Monoclinic Rb2KI3Br6 from first principles

Rb2KI3Br6 was modelled from CsIBr2 (R-3m) by replacing 66.7% of the Cs by Rb in an ordered pattern, then replacing Cs by K.

Structure relaxed by HSE06 in the program VASP. Relaxed separately: r2SCAN (VASP) and the machine-learned potential PET-OMAD-S.

Computing times, on virtual CPUs of a shared Intel Xeon server
Method | k-points | One run
HSE06 (VASP) | 3×2×3 | not given
r2SCAN (VASP) | 4×3×4 | not given
rSCAN (GPAW) | 4×3×4 | 8.3 min on 6 CPUs
mBEEF (VASP) | 4×3×4 | not given
CAM-B3LYP (VASP) | 3×2×3 | not given
PET-OMAD-S | n/a | under 1 s on 1 CPU
One run is the wall time to compute the 12-atom cell from scratch, at fixed geometry with those k-points, plus any analysis of its bands, orbitals and charges, which differs between methods. Semilocal runs correct the energies, forces and stresses of HSE06 (VASP) for a coarse k-mesh, and a single run's time leaves them out.

A machine-learned potential finds that this structure, once disturbed, distorts and gains at least 28 meV per atom. Spin-orbit coupling is left out of the properties listed below, though the crystal holds I. The formation energy's elemental references include the Br2 molecule and the I2 molecule. The HSE06 k-mesh is coarse, which can put its gap about 0.05 eV off.

data_Rb2KI3Br6
_symmetry_space_group_name_H-M 'C2/m'
_symmetry_Int_Tables_number 12
_cell_length_a 17.772
_cell_length_b 6.539
_cell_length_c 8.545
_cell_angle_alpha 90
_cell_angle_beta 108.11
_cell_angle_gamma 90
loop_
_atom_site_label
_atom_site_fract_x
_atom_site_fract_y
_atom_site_fract_z
Br1 0.3652 0 0.0807
Br2 0.3055 0 0.5986
Br3 0.0291 0 0.7338
I1 0 0.5 0
I2 0.1673 0 0.6668
Rb1 0.1662 0 0.1657
K1 0 0.5 0.5

At 0 K, PET-OMAD-S finds a vibration that is very soft or unstable.

Property | Method and value
Band gap (eV) | HSE06 gives 2.90, r2SCAN gives 2.01
Formation energy (eV/atom) | HSE06 gives −1.044, r2SCAN gives −1.189, PET-OMAD-S gives −1.063
Volume per atom (Å³) | HSE06 gives 39.33, r2SCAN gives 37.75, PET-OMAD-S gives 36.05
Bulk modulus (GPa) | PET-OMAD-S gives 12

In HSE06 the gap is nearly direct. CAM-B3LYP typically makes a semiconductor's gap 2.5 eV too wide. The hybrid CAM-B3LYP in the program VASP disagrees on the band gap, giving 5.74 eV. Local-orbital PBEsol+D3(BJ) in the program SIESTA disagrees on the volume per atom, giving 32.92 Å³.